Relaxed structures: Ti3Pd5

In Ti3Pd5, one Ti atom in 12 (next to 10 Pd and 4 Ti) was replaced by Mg or Sc. All runs used one cell of 32 atoms, in which the atoms and the lattice relaxed.

Ti3Pd5 (P4/mmm), relaxed in PBEsol (Quantum ESPRESSO):
{"group": "P4/mmm", "cell": {"a": 3.259, "c": 11.341}, "sites": [["Pd", "1a", 0, 0, 0], ["Pd", "2g", 0, 0, 0.2423], ["Pd", "2h", 0.5, 0.5, 0.38], ["Ti", "1b", 0, 0, 0.5], ["Ti", "2h", 0.5, 0.5, 0.1365]]}

Mg substituting for Ti (next to 10 Pd and 4 Ti) in Ti3Pd5 (P4/mmm), 1 in 12, relaxed in PBEsol (Quantum ESPRESSO):
{"group": "I4/mmm", "cell": {"a": 6.522, "c": 22.74}, "sites": [["Mg", "2a", 0, 0, 0], ["Pd", "4d", 0, 0.5, 0.25], ["Pd", "4e", 0, 0, 0.1294], ["Pd", "4e", 0, 0, 0.2491], ["Pd", "4e", 0, 0, 0.3685], ["Pd", "8g", 0, 0.5, 0.1293], ["Pd", "16m", 0.2431, 0.2431, 0.4392], ["Ti", "2b", 0, 0, 0.5], ["Ti", "4c", 0, 0.5, 0], ["Ti", "16m", 0.2496, 0.2496, 0.182]]}

Sc substituting for Ti (next to 10 Pd and 4 Ti) in Ti3Pd5 (P4/mmm), 1 in 12, relaxed in PBEsol (Quantum ESPRESSO):
{"group": "I4/mmm", "cell": {"a": 6.531, "c": 22.773}, "sites": [["Pd", "4d", 0, 0.5, 0.25], ["Pd", "4e", 0, 0, 0.1293], ["Pd", "4e", 0, 0, 0.2494], ["Pd", "4e", 0, 0, 0.3686], ["Pd", "8g", 0, 0.5, 0.1292], ["Pd", "16m", 0.2437, 0.2437, 0.4393], ["Sc", "2a", 0, 0, 0], ["Ti", "2b", 0, 0, 0.5], ["Ti", "4c", 0, 0.5, 0], ["Ti", "16m", 0.2497, 0.2497, 0.1821]]}
